Relaxed structures: YMnGe

Films of YMnGe were cut with (001), (100) or (101) faces. Each has the bulk's composition, and bare surfaces. Indices refer to the conventional cell of the ordered crystal (P4/nmm). The in-plane lattice was held at the bulk's, and all atoms relaxed.

YMnGe (P4/nmm), spin-polarized, relaxed in r2SCAN (doubtful):
{"group": "P4/nmm", "origin": 2, "cell": {"a": 4.089, "c": 7.348}, "sites": [["Ge", "2c", 0.25, 0.25, 0.2372], ["Mn", "2a", 0.25, 0.75, 0], ["Y", "2c", 0.25, 0.25, 0.6592]]}

The (001) surface of YMnGe (P4/nmm), 14.3 Å film, spin-polarized, relaxed in PBEsol:
12
Lattice="3.9236 0 0 0 3.9236 0 0 0 24.8419" pbc="T T F"
Y 0 1.962 6.574
Ge 1.962 0 7.348
Mn 0 0 8.851
Mn 1.962 1.962 8.851
Ge 0 1.962 10.383
Y 1.962 0 11.21
Y 0 1.962 13.631
Ge 1.962 0 14.459
Mn 0 0 15.991
Mn 1.962 1.962 15.991
Ge 0 1.962 17.494
Y 1.962 0 18.268

The (001) surface of YMnGe (P4/nmm), 14.3 Å film, spin-polarized, relaxed in r2SCAN (doubtful):
12
Lattice="4.0888 0 0 0 4.0888 0 0 0 24.8419" pbc="T T F"
Y 0 2.044 6.323
Ge 2.044 0 6.958
Mn 0 0 8.751
Mn 2.044 2.044 8.751
Ge 0 2.044 10.5
Y 2.044 0 11.24
Y 0 2.044 13.602
Ge 2.044 0 14.342
Mn 0 0 16.091
Mn 2.044 2.044 16.091
Ge 0 2.044 17.884
Y 2.044 0 18.519

The (100) surface of YMnGe (P4/nmm), 11.8 Å film, spin-polarized, relaxed in PBEsol:
18
Lattice="3.9236 0 0 0 7.1301 0 0 0 22.8083" pbc="T T F"
Y 1.962 2.07 6.439
Ge 1.962 5.751 6.45
Mn 0 7.068 6.81
Y 0 4.727 8.37
Ge 0 1.641 8.532
Mn 1.962 0.066 8.56
Mn 0 0.017 10.439
Ge 1.962 5.579 10.389
Y 1.962 2.404 10.481
Y 0 4.726 12.327
Ge 0 1.551 12.419
Mn 1.962 7.113 12.37
Mn 0 7.064 14.248
Ge 1.962 5.489 14.276
Y 1.962 2.403 14.439
Mn 1.962 0.062 15.998
Ge 0 1.379 16.358
Y 0 5.06 16.37

The (100) surface of YMnGe (P4/nmm), 11.8 Å film, spin-polarized, relaxed in r2SCAN (doubtful):
18
Lattice="4.0888 0 0 0 7.3493 0 0 0 22.8083" pbc="T T F"
Y 2.044 2.422 6.311
Ge 2.044 5.674 6.402
Mn 0 7.225 6.463
Ge 0 1.748 8.303
Y 0 4.814 8.383
Mn 2.044 7.336 8.411
Mn 0 0.013 10.398
Y 2.044 2.515 10.394
Ge 2.044 5.602 10.394
Ge 0 1.747 12.414
Y 0 4.834 12.414
Mn 2.044 7.336 12.411
Mn 0 0.014 14.397
Y 2.044 2.535 14.425
Ge 2.044 5.601 14.506
Mn 2.044 0.125 16.345
Ge 0 1.676 16.407
Y 0 4.928 16.498

The (101) surface of YMnGe (P4/nmm), 10.3 Å film, spin-polarized, relaxed in PBEsol:
18
Lattice="8.1383 0 0 0 3.9236 0 0 0 23.0601" pbc="T T F"
Ge 6.278 0 6.633
Mn 7.036 1.962 7.64
Y 4.347 1.962 7.729
Y 0.918 0 8.135
Mn 6.288 0 9.186
Ge 3.977 0 9.875
Ge 7.679 1.962 9.929
Mn 5.306 1.962 10.719
Y 2.272 1.962 11.041
Y 7.385 0 12.019
Mn 4.351 0 12.341
Ge 1.979 0 13.131
Ge 5.681 1.962 13.185
Mn 3.369 1.962 13.874
Y 0.601 1.962 14.925
Y 5.31 0 15.331
Mn 2.621 0 15.42
Ge 3.38 1.962 16.427

The (101) surface of YMnGe (P4/nmm), 10.3 Å film, spin-polarized, relaxed in r2SCAN (doubtful):
18
Lattice="8.4101 0 0 0 4.0888 0 0 0 23.0601" pbc="T T F"
Ge 6.306 0 6.495
Mn 7.363 2.044 7.32
Y 4.361 2.044 7.577
Y 1.123 0 8.252
Mn 6.432 0 9.062
Ge 3.899 0 9.697
Ge 8.015 2.044 9.776
Mn 5.448 2.044 10.693
Y 2.294 2.044 11.118
Y 7.686 0 11.942
Mn 4.532 0 12.367
Ge 1.965 0 13.284
Ge 6.081 2.044 13.363
Mn 3.547 2.044 13.998
Y 0.446 2.044 14.808
Y 5.618 0 15.484
Mn 2.616 0 15.74
Ge 3.674 2.044 16.565
